Computed properties of Pb5Mg2Se2Te5 (R3m)

This crystal was derived from Pb5Cd2Se2Te5 (R3m; itself made from PbTe by substitution) by replacing Cd by Mg.

How was it computed?
Structure relaxed by r2SCAN in the program VASP. Also run on that structure: the hybrid HSE06 (VASP). Relaxed separately: PBEsol (VASP).

Computing times, on virtual CPUs of a shared Intel Xeon server
Method | k-points | One run
r2SCAN (VASP) | 6×6×6 | 3.1 min on 16 CPUs
PBEsol (VASP) | 6×6×6 | 3.8 min on 4 CPUs
HSE06 (VASP) | 3×3×3 | 8.8 min on 16 CPUs
One run is the wall time to compute the 14-atom cell from scratch, at fixed geometry with those k-points, plus any analysis of its bands, orbitals and charges, which differs between methods.

Spin-orbit coupling is left out of the properties listed below, though the crystal holds Pb and Te.

Where are the atoms?
data_Pb5Mg2Se2Te5
_symmetry_space_group_name_H-M 'R3m'
_symmetry_Int_Tables_number 160
_cell_length_a 4.416
_cell_length_b 4.416
_cell_length_c 76.559
_cell_angle_alpha 90
_cell_angle_beta 90
_cell_angle_gamma 120
loop_
_atom_site_label
_atom_site_fract_x
_atom_site_fract_y
_atom_site_fract_z
Se1 0 0 0.8526
Se2 0 0 0.2844
Mg1 0 0 0.0735
Mg2 0 0 0.5017
Te1 0 0 0.9998
Te2 0 0 0.7186
Te3 0 0 0.4273
Te4 0 0 0.1468
Te5 0 0 0.569
Pb1 0 0 0.3592
Pb2 0 0 0.7875
Pb3 0 0 0.2101
Pb4 0 0 0.9286
Pb5 0 0 0.6409

What does the calculation predict?
Property | r2SCAN | HSE06 | PBEsol
Band gap (eV) | 0.77 | 0.88 | 0.36
Formation energy (eV/atom) | −0.683 | n/a | −0.544
Volume per atom (Å³) | 30.78 | n/a | 29.72
Harmonic-mean electron mass (m_e) | 0.235 | n/a | 0.192
Harmonic-mean hole mass (m_e) | 0.20 | n/a | 0.16

In r2SCAN the gap is indirect; the valence edge is mainly Te p and Pb s. The tight-binding model GFN1-xTB disagrees on the volume per atom, giving 26.40 Å³.

What is known of its stability?
At 0 K, the machine-learned potential MACE-MPA-0 finds no imaginary vibration in a supercell of 56 atoms.